Computed properties of HfMn2Cu2Zn (Imm2)

This crystal was derived from HfCu4Zn (F-43m) by replacing 50% of the Cu by Mn in an ordered pattern.

How was it computed?
r2SCAN: meta-GGA DFT (our DFT code), gave the structure
HSE06: hybrid DFT (our DFT code), relaxed for itself
PBEsol: plane-wave DFT (our DFT code), relaxed for itself
PBEsol+SOC: plane-wave DFT (VASP), at the r2SCAN geometry

Computing times, on virtual CPUs of a shared AMD EPYC server
Method | k-points | One run
r2SCAN (our DFT code) | 9×9×9 | 1.8 min on 1 CPU
PBEsol (our DFT code) | 9×9×9 | 76 s on 1 CPU
PBEsol+SOC (VASP) | 9×9×9 | not given
LAK (VASP) | 9×9×9 | not given
HSE06 (our DFT code) | 7×7×7 | 65 s on 4 CPUs
One run is the wall time to compute the 6-atom cell from scratch, at fixed geometry with those k-points, plus any analysis of its bands, orbitals and charges, which differs between methods.

The properties listed below are for a state with no moment on Mn. The formation energy's elemental references include antiferromagnetic fcc Mn. HSE06 tends to make a metal's bands too wide and its moments too large, so a GGA is often nearer to measurement. The density of states is a broadened average over interpolated bands, and can be 20% or more from the value at the Fermi level itself. A review of the runs doubts the formation energy from r2SCAN (our DFT code) and LAK (VASP), as a missing or small moment may come from starting with too little spin, or none.

Where are the atoms?
The crystal is orthorhombic, Imm2 (No. 44), with a = 4.397 Å, b = 4.884 Å, c = 7.368 Å. Its sites are Mn 4c (0.264, 0, 0.620); Cu 4d (0, 0.243, 0.369); Zn 2b (1/2, 0, 0.268); Hf 2a (0, 0, 0.002).

What does the calculation predict?
Formation energy (eV/atom): r2SCAN gives 0.151, PBEsol gives −0.011
Volume per atom (Å³): r2SCAN gives 13.18, HSE06 gives 13.33, PBEsol gives 13.01
Bulk modulus (GPa): PBEsol gives 177
Density of states within 0.4 eV of E_F (states/eV per atom): r2SCAN gives 0.75, HSE06 gives 0.40, PBEsol gives 0.84, PBEsol+SOC gives 0.85
Shear modulus (GPa): PBEsol gives 79
Debye temperature from elasticity (K): PBEsol gives 393

It has no band gap in r2SCAN, and the states at the Fermi level are mainly Mn d. It has none in HSE06 either. VdW-DF2 in the program VASP disagrees on the volume per atom, giving 14.53 Å³. The machine-learned potential MACE-MPA-0 disagrees on the shear modulus, giving 55 GPa.

What is known of its stability?
At 0 K, r2SCAN finds no imaginary vibration at the zone centre. In r2SCAN it is unstable against its elements.